Relaxed structures from a DFT study of C on O's site in Ga2O3 (C2/m)

They can include metastable forms and reference structures, such as a clean host or a free molecule. Learned potentials proposed many of the starting structures, and made any amorphous part.

A periodic cell (CGa32O47, charge +3, atomic moments summing to 0.8 μB), relaxed in r2SCAN:
80
Lattice="7.5168 1.5199 -5.6385 -6.1282 7.5993 -0.0024 4.7396 7.5993 5.6432" pbc="T T T"
O 3.47 6.057 -5.25
Ga 5.376 5.886 -4.77
Ga 5.3 2.989 -4.588
O 7.212 3.014 -4.291
O 1.153 7.579 -4.249
Ga 8.226 4.531 -3.992
Ga 2.118 6.042 -3.952
Ga 2.109 9.123 -3.937
O 4.842 1.433 -3.495
O 4.917 4.536 -3.488
O 5.197 7.991 -3.013
O 2.523 3.043 -2.278
O 2.6 6.091 -2.195
O 8.609 7.611 -2.242
O 2.589 9.109 -2.176
O 2.66 12.089 -2.242
C 5.537 8.559 -2.015
Ga 5.209 10.656 -1.768
Ga 5.371 4.568 -1.702
Ga -0.744 6.082 -1.679
Ga -0.702 9.118 -1.739
O 0.27 10.641 -1.465
O 0.259 4.572 -1.384
O 6.493 5.974 -1.397
O 0.261 7.593 -1.402
O 6.362 12.066 -1.384
Ga 2.18 4.575 -1.083
Ga 8.39 5.998 -1.147
Ga 8.58 9.104 -1.088
Ga 2.213 1.598 -1.015
Ga 2.191 7.59 -1.05
Ga 2.148 10.619 -1.029
O -2.022 9.213 -0.417
O 4.078 13.721 -0.362
O 4.075 4.622 -0.349
Ga 5.921 7.365 -0.347
O 10.305 9.055 -0.328
O 4.069 10.609 -0.322
O -2.011 6.048 -0.233
O 4.056 7.568 -0.187
O 7.947 7.655 0.194
O 2.02 3.084 0.316
O 1.961 6.083 0.346
O 1.991 9.112 0.341
O 8.156 10.575 0.278
O 2.05 12.153 0.336
O -4.056 7.572 0.415
Ga -2.173 7.768 0.864
Ga -2.182 10.748 0.994
Ga 3.903 12.138 1.044
Ga 4.052 15.148 1.038
Ga 3.764 6.108 1.141
Ga 3.837 9.097 1.097
O 5.902 9.002 1.195
O 5.923 6.259 1.338
O -0.344 4.528 1.415
O -0.356 7.637 1.372
O -0.286 10.724 1.352
O 5.813 12.163 1.357
Ga 0.61 6.09 1.615
Ga 0.644 9.162 1.606
Ga 6.798 10.624 1.581
Ga 0.722 12.234 1.649
Ga 7.124 7.692 1.892
O -2.588 9.219 2.079
O 3.57 4.595 2.235
O 3.572 10.618 2.203
O 3.468 13.698 2.183
O 3.493 7.613 2.302
O 1.059 9.058 3.398
O 1.149 12.159 3.447
O 1.303 15.193 3.614
Ga 4.139 7.57 4.005
Ga 4.082 10.617 3.953
Ga -2.056 12.132 3.997
O 5.095 9.105 4.224
O -1.041 13.639 4.278
Ga 0.767 10.59 4.534
Ga 0.821 13.636 4.69
O 2.693 10.539 5.209

A periodic cell (CGa32O47, charge +4), relaxed in r2SCAN:
80
Lattice="7.5168 1.5199 -5.6385 -6.1282 7.5993 -0.0024 4.7396 7.5993 5.6432" pbc="T T T"
O 3.446 5.991 -5.315
Ga 5.291 5.992 -4.604
Ga 5.459 2.961 -4.446
O 7.33 2.965 -4.329
O 1.151 7.518 -4.2
Ga 2.178 6.001 -3.959
Ga 8.251 4.511 -3.943
Ga 2.165 9.033 -3.934
O 4.943 1.436 -3.467
O 4.927 7.536 -3.509
O 4.97 4.47 -3.413
O 8.663 7.497 -2.3
O 2.834 6.109 -2.174
O 2.602 9.044 -2.153
O 2.516 12.14 -2.178
O 2.621 3.057 -2.112
Ga 4.774 7.039 -1.818
Ga -0.735 5.98 -1.727
Ga -0.738 9.001 -1.669
Ga 5.466 4.404 -1.62
O 0.355 4.447 -1.519
Ga 5.455 10.596 -1.522
O 6.295 6.046 -1.433
O 0.261 7.481 -1.377
O 0.31 10.493 -1.431
O 6.405 12.187 -1.401
Ga 8.746 8.986 -1.244
Ga 8.226 6.056 -1.066
Ga 2.18 10.603 -1.066
Ga 2.097 7.583 -0.981
Ga 2.316 1.523 -0.923
Ga 2.338 4.55 -0.9
O -2.007 5.987 -0.373
O 10.382 9.131 -0.358
O 4.074 13.695 -0.379
O 4.175 4.568 -0.279
O 4.055 7.619 -0.263
O -1.971 9.084 -0.275
O 4.013 10.616 -0.305
C 6.611 9.847 0.038
O 8.215 7.627 0.224
O 7.776 10.303 0.231
O 2.035 6.055 0.345
O 2.003 12.146 0.337
O -4.046 7.576 0.365
O 1.96 9.092 0.39
O 2.115 3.016 0.451
Ga 3.883 12.216 0.944
Ga 3.769 9.088 1.011
Ga 4.023 15.141 1.022
Ga 3.99 6.092 1.119
Ga -2.191 7.569 1.072
O 6.034 9.248 1.077
O -0.308 4.443 1.218
Ga -2.172 10.62 1.176
O 5.806 12.174 1.344
O 5.916 6.169 1.422
O -0.288 10.66 1.401
O -0.328 7.531 1.451
Ga 0.63 5.985 1.571
Ga 7.085 7.571 1.683
Ga 0.596 9.089 1.654
Ga 0.698 12.186 1.666
O 3.589 4.597 2.235
O 3.476 13.662 2.164
O 3.637 7.643 2.25
O -2.47 9.037 2.336
O 3.884 10.58 2.269
Ga 5.865 10.781 2.517
O 1.106 9.066 3.437
O 1.293 12.121 3.413
O 1.213 15.247 3.465
Ga 4.265 7.624 3.981
Ga -2.086 12.195 3.997
O 5.165 9.231 4.135
Ga 3.885 10.592 4.188
O -1.004 13.662 4.298
Ga 0.743 10.67 4.512
Ga 0.888 13.657 4.594
O 2.541 10.426 5.361

A periodic cell (CGa32O47, charge +4), relaxed in r2SCAN:
80
Lattice="7.5168 1.5199 -5.6385 -6.1282 7.5993 -0.0024 4.7396 7.5993 5.6432" pbc="T T T"
O 3.479 6.07 -5.224
Ga 5.377 3.044 -4.647
Ga 5.384 6.056 -4.608
O 7.231 3.02 -4.258
O 1.105 7.529 -4.146
Ga 8.21 4.547 -3.971
Ga 2.057 9.087 -3.972
Ga 2.16 6.046 -3.91
O 4.886 1.462 -3.611
O 4.996 4.502 -3.432
O 5.051 7.607 -3.443
O 2.7 2.989 -2.17
O 2.846 6.142 -2.155
O 2.633 9.048 -2.237
O 2.48 12.136 -2.185
O 8.484 7.607 -2.08
Ga -1.001 8.962 -1.873
Ga 4.848 7.028 -1.779
Ga 5.523 10.625 -1.714
Ga 5.423 4.334 -1.623
Ga -0.681 6.04 -1.595
Ga 5.421 13.696 -1.609
O 0.378 4.553 -1.389
O 6.276 5.947 -1.348
O 0.212 10.363 -1.3
O 6.436 12.187 -1.339
O 0.217 7.651 -1.175
Ga 2.376 10.585 -1.108
Ga 2.14 1.523 -1.001
Ga 2.257 4.533 -1.006
Ga 8.197 5.986 -0.976
Ga 2.186 7.623 -0.99
Ga 8.491 8.934 -0.741
O 10.308 9.088 -0.364
O 4.222 10.565 -0.383
O 4.082 4.535 -0.292
O -2.008 6.084 -0.292
O 4.081 7.598 -0.256
O 4.074 13.637 -0.318
O -1.855 9.042 -0.206
O -4.137 7.598 0.333
O 2.034 9.144 0.274
O 8.139 10.563 0.261
O 2.037 3 0.355
O 2.006 6.114 0.362
O 8.142 7.479 0.422
Ga 0.205 9.285 0.418
O 2.043 12.07 0.355
Ga 3.955 6.078 1.115
Ga -2.378 7.608 1.091
Ga 3.942 9.105 1.085
Ga 3.979 12.127 1.06
Ga 3.99 15.051 1.062
Ga -2.305 10.717 1.169
O 5.901 9.08 1.279
O -0.247 4.588 1.37
O 5.848 6.016 1.489
O -0.4 10.652 1.461
O 5.907 12.132 1.452
Ga 0.798 6.055 1.744
Ga 6.813 7.549 1.744
O -0.279 7.794 1.743
Ga 6.87 10.586 1.709
Ga 0.746 12.08 1.716
O 3.55 7.599 2.231
O -2.717 9.135 2.228
O 3.594 10.622 2.186
O 3.427 4.619 2.29
O 3.595 13.626 2.273
C -0.212 8.397 2.996
O 0.878 8.93 3.253
O 1.234 12.113 3.486
O 1.298 15.241 3.488
Ga 4.115 7.58 3.962
Ga 4.06 10.658 3.952
O 5.046 9.134 4.227
O -1.044 13.664 4.314
Ga 0.862 13.67 4.587
Ga 0.769 10.72 4.72
O 2.696 10.583 5.248

A periodic cell (CGa32O47, charge +2), relaxed in r2SCAN:
80
Lattice="7.5168 1.5199 -5.6385 -6.1282 7.5993 -0.0024 4.7396 7.5993 5.6432" pbc="T T T"
O 3.396 6.079 -5.26
Ga 5.313 3.019 -4.631
Ga 5.288 6.081 -4.565
O 7.214 3.069 -4.273
O 1.054 7.631 -4.255
Ga 2.049 6.132 -3.968
Ga 2.059 9.145 -3.983
Ga 8.215 4.572 -3.948
O 4.888 1.53 -3.467
O 4.956 4.555 -3.448
O 4.892 7.612 -3.448
O 2.554 6.074 -2.215
O 2.57 9.134 -2.225
O 2.522 12.203 -2.169
O 2.571 3.05 -2.14
C 8.61 9.134 -1.843
Ga 5.428 4.622 -1.671
Ga -0.733 6.097 -1.697
Ga 5.391 7.767 -1.698
Ga -0.741 9.148 -1.7
Ga 5.373 10.463 -1.695
Ga 5.404 13.593 -1.667
O 0.271 4.574 -1.366
O 6.429 6.206 -1.44
O 0.269 10.666 -1.362
O 6.41 12.023 -1.423
O 0.265 7.622 -1.35
Ga 2.212 7.604 -1.102
Ga 2.188 10.63 -1.068
Ga 2.182 1.527 -0.993
Ga 2.199 4.578 -1.022
Ga 8.247 5.993 -0.904
O -2.056 6.049 -0.357
O 4.093 7.613 -0.36
O -2.057 9.127 -0.355
Ga 7.341 9.118 -0.395
O 10.259 9.119 -0.359
O 4.018 13.704 -0.396
O 4.1 4.58 -0.348
O 4.073 10.633 -0.347
O 2.055 6.107 0.311
O -4.142 7.59 0.339
O 2.042 9.1 0.304
O 2.014 3.062 0.372
O 8.056 7.511 0.41
O 8.063 10.723 0.418
O 2.008 12.106 0.39
Ga 3.934 6.065 1.047
Ga -2.292 7.593 1.001
Ga 3.922 9.107 1.018
Ga -2.239 10.637 1.05
Ga 3.904 15.23 0.997
Ga 3.895 12.151 1.064
O 6.026 9.125 1.192
O -0.313 4.571 1.406
O 5.836 5.993 1.363
Ga 0.637 6.099 1.447
O -0.412 7.585 1.385
Ga 0.628 9.072 1.44
O -0.333 10.593 1.429
O 5.788 12.215 1.36
Ga 0.688 12.087 1.71
Ga 6.767 7.483 1.808
Ga 6.78 10.76 1.806
O 3.522 4.55 2.208
O 3.764 7.608 2.194
O -2.639 9.101 2.19
O 3.625 10.6 2.2
O 3.523 13.696 2.176
O 1.329 6.476 3.197
O 1.301 8.786 3.222
O 1.168 12.079 3.47
O 1.169 15.176 3.504
Ga 4.098 7.563 4.017
Ga 4.026 10.636 4
O 5.058 9.126 4.224
O -1.092 13.591 4.265
Ga 0.799 13.638 4.627
Ga 0.742 10.676 4.711
O 2.637 10.582 5.256

A periodic cell (CGa64O95), relaxed in r2SCAN:
160
Lattice="0 -12.1589 0 10.8679 0 5.6456 -2.7772 -6.0795 11.2817" pbc="T T T"
O -0.272 -10.632 1.376
O -0.277 -7.588 1.372
O -0.276 -4.566 1.372
O -0.273 -1.52 1.376
Ga 0.716 -12.155 1.676
Ga 0.714 -9.105 1.666
Ga 0.724 -6.076 1.669
Ga 0.714 -3.048 1.664
O 3.557 -7.59 2.203
O 3.559 -4.564 2.203
O 3.592 -10.637 2.261
O 3.591 -1.521 2.26
O 1.159 -9.102 3.443
O 1.182 -6.079 3.445
O 1.158 -3.054 3.441
O 1.153 -12.158 3.452
Ga 4.032 -7.59 3.98
Ga 4.033 -4.566 3.98
Ga 4.087 -10.655 4.054
Ga 4.086 -1.501 4.053
O 5.054 -9.075 4.251
O 5.042 -6.078 4.264
O 5.051 -3.081 4.261
Ga 0.793 -13.694 4.587
Ga 6.959 -12.156 4.595
Ga 0.793 -10.622 4.588
Ga 6.965 -9.101 4.598
Ga 0.812 -7.59 4.605
Ga 6.956 -6.078 4.595
Ga 0.813 -4.567 4.605
Ga 6.964 -3.054 4.599
C 5.001 -12.158 4.862
O 2.634 -13.721 5.3
O 8.831 -12.158 5.295
O 2.633 -10.592 5.3
O 8.873 -9.087 5.288
O 2.696 -7.591 5.295
O 8.851 -6.078 5.286
O 2.697 -4.564 5.295
O 8.873 -3.07 5.29
O 0.6 -12.156 5.996
O 6.875 -10.511 6.045
O 0.625 -9.102 6.013
O 6.791 -7.578 5.998
O 0.642 -6.079 6.011
O 6.792 -4.581 5.999
O 0.625 -3.054 6.014
O 6.874 -1.652 6.046
O 4.647 -12.159 6.41
Ga 2.461 -12.158 6.604
Ga 8.701 -10.619 6.699
Ga 2.524 -9.115 6.681
Ga 8.681 -7.591 6.686
Ga 2.527 -6.078 6.696
Ga 8.682 -4.568 6.687
Ga 2.524 -3.04 6.68
Ga 8.7 -1.539 6.7
O -1.7 -13.681 7.018
O -1.701 -10.628 7.018
O 4.444 -9.111 6.991
O -1.702 -7.59 7.023
O 4.435 -6.078 7.022
O -1.703 -4.561 7.023
O 4.443 -3.045 7.002
Ga 5.503 -13.731 7.246
Ga 5.501 -10.585 7.246
Ga -0.706 -15.203 7.313
Ga -0.72 -12.154 7.312
Ga -0.707 -9.106 7.312
Ga 5.445 -7.589 7.29
Ga -0.698 -6.074 7.312
Ga 5.447 -4.567 7.29
O 2.274 -13.636 7.828
O 8.319 -12.158 7.843
O 2.283 -10.68 7.827
O 8.337 -9.096 7.863
O 2.177 -7.604 7.856
O 8.313 -6.08 7.851
O 2.175 -4.554 7.856
O 8.341 -3.063 7.863
O 5.857 -13.65 9.032
O 5.852 -10.666 9.031
O -0.195 -15.2 9.078
O -0.187 -12.158 9.068
O -0.195 -9.118 9.077
O 5.904 -7.602 9.07
O -0.203 -6.08 9.083
O 5.906 -4.556 9.07
Ga 2.653 -13.68 9.623
Ga 8.779 -12.16 9.616
Ga 2.656 -10.645 9.624
Ga 8.784 -9.104 9.632
Ga 2.64 -7.6 9.632
Ga 8.773 -6.081 9.624
Ga 2.64 -4.563 9.63
Ga 8.785 -3.056 9.633
O 3.642 -15.203 9.904
O 9.763 -13.684 9.92
O 3.66 -12.162 9.871
O 9.762 -10.634 9.919
O 3.641 -9.118 9.905
O 9.774 -7.589 9.934
O 3.636 -6.081 9.938
O 9.775 -4.572 9.934
Ga -0.562 -16.721 10.247
Ga 5.543 -15.198 10.223
Ga -0.557 -13.678 10.238
Ga 5.549 -12.158 10.241
Ga -0.558 -10.64 10.237
Ga 5.542 -9.117 10.224
Ga -0.563 -7.599 10.246
Ga 5.549 -6.077 10.233
O 7.424 -15.192 10.915
O 1.325 -13.681 10.928
O 7.432 -12.156 10.913
O 1.326 -10.638 10.927
O 7.422 -9.122 10.913
O 7.431 -6.078 10.926
O 1.322 -16.724 10.955
O 1.321 -7.594 10.954
O -0.726 -15.2 11.643
O 5.381 -13.675 11.618
O -0.731 -12.157 11.628
O 5.38 -10.637 11.619
O -0.727 -9.117 11.641
O 5.38 -7.594 11.631
O 5.379 -4.559 11.631
O -0.728 -6.079 11.653
Ga 7.265 -13.678 12.325
Ga 1.15 -12.157 12.326
Ga 7.265 -10.634 12.325
Ga 7.26 -7.593 12.33
Ga 7.259 -4.56 12.331
Ga 1.153 -15.206 12.358
Ga 1.153 -9.11 12.356
Ga 1.144 -6.079 12.377
O 3.062 -12.154 12.64
O 3.066 -15.193 12.652
O 3.065 -9.114 12.655
O 3.05 -6.076 12.77
Ga 4.056 -13.671 12.948
Ga 4.055 -10.634 12.948
Ga 4.067 -16.706 12.963
Ga 4.07 -7.601 12.964
O 6.916 -15.194 13.483
O 6.916 -12.156 13.481
O 6.913 -9.118 13.482
O 6.906 -6.077 13.49
O 4.571 -16.697 14.723
O 4.555 -13.665 14.711
O 4.552 -10.647 14.712
O 4.571 -7.616 14.724
Ga 7.407 -15.196 15.255
Ga 7.399 -12.161 15.259
Ga 7.405 -9.126 15.255
Ga 7.384 -6.082 15.264
O 8.396 -16.724 15.548
O 8.41 -13.675 15.534
O 8.409 -10.645 15.533
O 8.396 -7.598 15.547

A periodic cell (CGa64O95, charge +2), relaxed in r2SCAN:
160
Lattice="0 -12.1589 0 10.8679 0 5.6456 -2.7772 -6.0795 11.2817" pbc="T T T"
O -0.287 -10.634 1.395
O -0.31 -7.6 1.388
O -0.305 -4.541 1.386
O -0.248 -1.521 1.399
Ga 0.723 -12.14 1.693
Ga 0.717 -9.107 1.671
Ga 0.683 -6.075 1.67
Ga 0.728 -3.051 1.701
O 3.469 -10.509 2.11
O 3.537 -7.567 2.225
O 3.555 -4.534 2.184
O 3.912 -1.052 2.61
O 1.171 -6.066 3.444
O 1.197 -12.159 3.462
O 1.171 -9.114 3.452
O 1.205 -3.027 3.465
C 4.308 -12.656 3.67
Ga 3.938 -10.699 3.886
Ga 4.034 -7.655 3.992
Ga 3.992 -4.628 3.963
O 4.989 -9.21 4.262
O 5.03 -6.13 4.256
O 5.143 -3.247 4.251
Ga 7.025 -3.122 4.534
Ga 0.809 -13.675 4.602
Ga 7.173 -12.165 4.624
Ga 0.8 -10.632 4.613
Ga 6.899 -9.139 4.616
Ga 0.812 -7.591 4.604
Ga 6.934 -6.108 4.613
Ga 0.806 -4.553 4.61
Ga 4.469 -1.797 5.114
O 8.931 -12.184 5.318
O 2.688 -10.64 5.303
O 8.803 -9.152 5.302
O 2.701 -7.595 5.3
O 8.823 -6.086 5.314
O 2.697 -4.539 5.309
O 8.833 -2.996 5.292
O 2.633 -13.729 5.457
O 6.661 -1.474 5.92
O 0.611 -12.152 6.006
O 6.768 -10.7 5.975
O 0.638 -9.111 6.014
O 6.757 -7.619 6.005
O 0.648 -6.07 6.011
O 6.801 -4.564 6.001
O 0.576 -3.049 6.011
Ga 2.47 -12.156 6.726
Ga 8.679 -10.626 6.728
Ga 2.53 -9.107 6.677
Ga 8.647 -7.604 6.707
Ga 2.539 -6.072 6.679
Ga 8.656 -4.576 6.717
Ga 8.751 -1.537 6.708
Ga 2.384 -3.018 6.785
O 4.49 -12.208 6.865
O 4.505 -2.871 6.903
O -1.72 -13.658 7.019
O -1.692 -10.601 7.046
O 4.439 -9.1 7.021
O 4.445 -6.026 7.015
O -1.703 -4.577 7.048
O -1.691 -7.584 7.054
Ga -0.758 -15.188 7.311
Ga -0.724 -12.141 7.308
Ga 5.419 -10.626 7.282
Ga -0.677 -9.094 7.338
Ga 5.422 -7.565 7.309
Ga -0.671 -6.076 7.329
Ga 5.438 -4.495 7.272
Ga 5.61 -13.586 7.484
O 8.268 -12.187 7.835
O 8.26 -3.017 7.843
O 2.13 -13.65 7.933
O 2.201 -10.632 7.85
O 8.28 -9.125 7.866
O 2.179 -7.586 7.865
O 8.29 -6.085 7.871
O 2.197 -4.55 7.861
O -0.218 -15.167 9.063
O -0.231 -12.145 9.077
O 5.882 -10.641 9.062
O -0.189 -9.1 9.121
O 5.906 -7.581 9.077
O -0.193 -6.071 9.111
O 5.878 -4.51 9.06
O 6.011 -13.65 9.202
Ga 8.753 -12.161 9.628
Ga 2.688 -10.636 9.608
Ga 8.777 -9.116 9.64
Ga 2.647 -7.583 9.64
Ga 8.78 -6.077 9.641
Ga 2.689 -4.537 9.621
Ga 8.757 -3.033 9.63
Ga 2.657 -13.66 9.676
O 3.679 -15.171 9.887
O 9.766 -13.675 9.891
O 3.683 -12.153 9.889
O 9.764 -10.646 9.902
O 3.636 -9.103 9.947
O -2.447 -7.602 9.937
O 9.772 -7.597 9.93
O 3.648 -6.068 9.917
O 9.767 -4.546 9.903
Ga -0.568 -16.671 10.219
Ga -0.604 -13.657 10.225
Ga -0.586 -10.643 10.229
Ga 5.558 -9.098 10.23
Ga 5.562 -6.061 10.223
Ga 5.563 -15.197 10.302
Ga 5.566 -12.111 10.312
Ga -0.555 -7.583 10.284
O 1.321 -16.657 10.881
O 1.3 -13.644 10.943
O 1.329 -10.664 10.897
O 7.432 -9.104 10.938
O 7.431 -6.065 10.938
O 7.447 -15.199 10.963
O 7.446 -12.122 10.96
O 1.349 -7.589 11.046
O -0.765 -15.157 11.604
O -0.755 -12.129 11.639
O 5.38 -10.604 11.644
O 5.378 -7.579 11.638
O 5.389 -4.546 11.641
O 5.383 -13.659 11.675
O -0.678 -9.069 11.709
O -0.708 -6.086 11.674
Ga 1.224 -9.23 12.209
Ga 1.171 -5.913 12.248
Ga 1.13 -15.111 12.305
Ga 1.126 -12.162 12.343
Ga 7.269 -7.584 12.331
Ga 7.271 -4.559 12.349
Ga 7.254 -13.666 12.367
Ga 7.276 -10.612 12.352
O 3.048 -15.163 12.648
O 3.063 -6.016 12.628
O 3.046 -12.134 12.652
O 3.046 -9.094 12.71
Ga 4.055 -16.668 12.935
Ga 4.037 -7.552 12.922
Ga 4.04 -13.651 12.972
Ga 4.058 -10.628 12.956
O 6.889 -15.205 13.512
O 6.902 -12.133 13.503
O 6.889 -9.089 13.504
O 6.887 -6.076 13.512
O 4.433 -16.766 14.735
O 4.507 -13.712 14.742
O 4.616 -10.702 14.7
O 4.442 -7.571 14.724
Ga 7.475 -6.073 15.247
Ga 7.368 -15.186 15.285
Ga 7.364 -12.138 15.276
Ga 7.408 -9.099 15.262
O 8.402 -16.692 15.568
O 8.358 -13.661 15.553
O 8.379 -10.621 15.579

A periodic cell (CGa64O95, charge +4), relaxed in r2SCAN:
160
Lattice="0 -12.1589 0 10.8679 0 5.6456 -2.7772 -6.0795 11.2817" pbc="T T T"
O -0.177 -10.639 1.411
O -0.315 -7.606 1.377
O -0.305 -4.512 1.434
O -0.254 -1.519 1.432
Ga 0.792 -12.179 1.703
Ga 0.758 -9.077 1.675
Ga 0.66 -6.064 1.672
Ga 0.749 -3.032 1.69
O 3.575 -1.525 2.127
O 3.532 -7.633 2.214
O 3.554 -4.578 2.235
O 3.639 -10.711 2.306
O 1.173 -6.032 3.439
O 1.177 -12.179 3.501
O 1.184 -9.082 3.456
O 1.427 -2.925 3.466
Ga 3.354 -2.063 3.798
Ga 4.015 -7.63 3.971
Ga 4.073 -4.675 4.001
Ga 4.066 -10.672 4.081
O 5.054 -9.106 4.234
O 4.889 -3.031 4.223
O 5.069 -6.158 4.271
Ga 7.346 -12.268 4.405
Ga 6.944 -9.055 4.491
Ga 0.766 -10.6 4.565
Ga 0.791 -7.554 4.58
Ga 6.965 -6.079 4.605
Ga 0.835 -4.549 4.642
Ga 6.84 -3.058 4.604
Ga 0.674 -13.637 4.693
O 8.968 -12.136 5.294
O 2.628 -10.636 5.305
O 8.745 -9.269 5.291
O 2.678 -7.561 5.261
O 8.823 -6.086 5.315
O 2.726 -4.536 5.311
O 8.811 -3.018 5.295
O 2.662 -13.62 5.354
C 5.212 -11.436 5.65
O 6.365 -10.975 5.86
O 6.8 -1.486 5.889
O 0.546 -12.13 6.043
O 0.623 -9.123 6.014
O 6.798 -7.647 5.974
O 0.656 -6.05 6.003
O 6.748 -4.546 5.984
O 0.643 -3.016 6.004
Ga 2.364 -12.161 6.626
Ga 2.486 -9.017 6.584
O 4.621 -12.023 6.707
Ga 8.644 -7.593 6.726
Ga 2.547 -6.051 6.699
Ga 8.648 -4.542 6.694
Ga 2.566 -3.022 6.741
Ga 8.734 -1.546 6.688
Ga 8.853 -10.631 6.769
O 4.41 -9.085 6.9
O -1.707 -13.706 7.025
O -1.711 -10.617 7.045
O 4.456 -6.094 7.016
O -1.693 -4.567 7.03
O 4.496 -2.983 7.013
O -1.677 -7.579 7.057
Ga -0.698 -15.212 7.333
Ga 5.621 -13.72 7.311
Ga -0.705 -9.109 7.336
Ga 5.472 -7.619 7.287
Ga -0.663 -6.068 7.321
Ga 5.427 -4.562 7.313
Ga -0.792 -12.16 7.361
O 2.26 -13.618 7.847
O 8.313 -12.147 7.791
O 8.305 -9.146 7.839
O 2.151 -7.585 7.827
O 8.225 -3.012 7.84
O 2.516 -10.671 7.873
O 8.288 -6.06 7.863
O 2.209 -4.536 7.866
Ga 4.478 -10.451 8.093
O -0.159 -15.189 9.088
O 5.916 -13.63 9.083
O -0.194 -12.153 9.095
O 5.919 -10.637 9.136
O -0.145 -9.176 9.087
O 5.904 -7.632 9.075
O -0.193 -6.075 9.096
O 5.92 -4.551 9.077
Ga 2.663 -13.667 9.642
Ga 8.733 -12.142 9.598
Ga 8.771 -9.094 9.629
Ga 2.675 -7.613 9.579
Ga 8.796 -6.038 9.637
Ga 2.676 -4.565 9.643
Ga 8.723 -3.04 9.615
O 3.68 -9.212 9.744
O 3.69 -12.101 9.782
Ga 2.502 -10.673 9.781
O -2.424 -16.687 9.933
O 3.658 -15.186 9.913
O 9.723 -13.678 9.871
O 9.75 -10.632 9.877
O -2.423 -7.65 9.931
O 9.768 -7.575 9.911
O 3.66 -6.1 9.921
O 9.811 -4.504 9.884
Ga 5.557 -15.2 10.24
Ga -0.513 -7.624 10.227
Ga 5.579 -6.08 10.217
Ga -0.524 -16.707 10.251
Ga -0.565 -13.69 10.253
Ga 5.597 -12.155 10.327
Ga -0.653 -10.658 10.263
Ga 5.63 -9.096 10.331
O 7.422 -15.198 10.941
O 1.333 -13.659 10.939
O 1.363 -7.639 10.903
O 7.453 -6.075 10.945
O 1.353 -16.721 10.97
O 7.458 -12.153 10.951
O 1.223 -10.68 11.002
O 7.476 -9.109 10.967
O 5.38 -13.669 11.628
O -0.78 -12.184 11.648
O -0.736 -9.135 11.638
O 5.391 -7.603 11.627
O -0.695 -6.09 11.644
O 5.388 -4.575 11.63
O -0.688 -15.212 11.661
O 5.392 -10.634 11.683
Ga 1.143 -9.154 12.298
Ga 1.172 -6.072 12.309
Ga 7.266 -4.567 12.341
Ga 1.17 -15.224 12.368
Ga 7.26 -13.697 12.357
Ga 1.096 -12.199 12.37
Ga 7.271 -10.631 12.382
Ga 7.294 -7.585 12.363
O 3.049 -9.164 12.544
O 3.035 -12.164 12.602
O 3.065 -15.199 12.679
O 3.046 -6.096 12.706
Ga 4.048 -16.73 12.899
Ga 4.043 -13.665 12.928
Ga 4.008 -7.64 12.863
Ga 4.036 -10.661 12.962
O 6.869 -15.223 13.508
O 6.913 -12.171 13.503
O 6.898 -9.1 13.509
O 6.893 -6.08 13.538
O 4.466 -7.682 14.645
O 4.424 -16.765 14.718
O 4.587 -13.649 14.684
O 4.465 -10.629 14.735
Ga 7.576 -6.087 15.247
Ga 7.368 -15.227 15.275
Ga 7.372 -12.194 15.278
Ga 7.369 -9.126 15.278
O 8.373 -13.713 15.571
O 8.345 -10.659 15.57
